Relaxed structures: Bi

In pure Bi, every Bi atom was replaced by Ti, Fe or Sb. Each began in the structure of Bi, and the atoms and the lattice relaxed within its symmetry.

Ti (Im-3m), unstable to distortion according to a learned potential, relaxed in SCAN (GPAW):
{"group": "Im-3m", "cell": {"a": 3.243}, "sites": [["Ti", "2a", 0, 0, 0]]}

Fe (Im-3m), spin-polarized, relaxed in SCAN (GPAW):
{"group": "Im-3m", "cell": {"a": 2.848}, "sites": [["Fe", "2a", 0, 0, 0]]}
